Relaxed structures: NiH

In NiH, every Ni atom was replaced by V, Co or Pt. Each began in the structure of NiH, and the atoms and the lattice relaxed within its symmetry.

CoH (Fm-3m), spin-polarized, relaxed in PBEsol (Quantum ESPRESSO):
{"group": "Fm-3m", "cell": {"a": 3.649}, "sites": [["Co", "4a", 0, 0, 0], ["H", "4b", 0, 0, 0.5]]}

CoH (Fm-3m), spin-polarized, relaxed in r2SCAN (GPAW):
{"group": "Fm-3m", "cell": {"a": 3.694}, "sites": [["Co", "4a", 0, 0, 0], ["H", "4b", 0, 0, 0.5]]}

PtH (Fm-3m), unstable to distortion according to a learned potential, relaxed in PBE (VASP):
{"group": "Fm-3m", "cell": {"a": 4.198}, "sites": [["H", "4b", 0, 0, 0.5], ["Pt", "4a", 0, 0, 0]]}
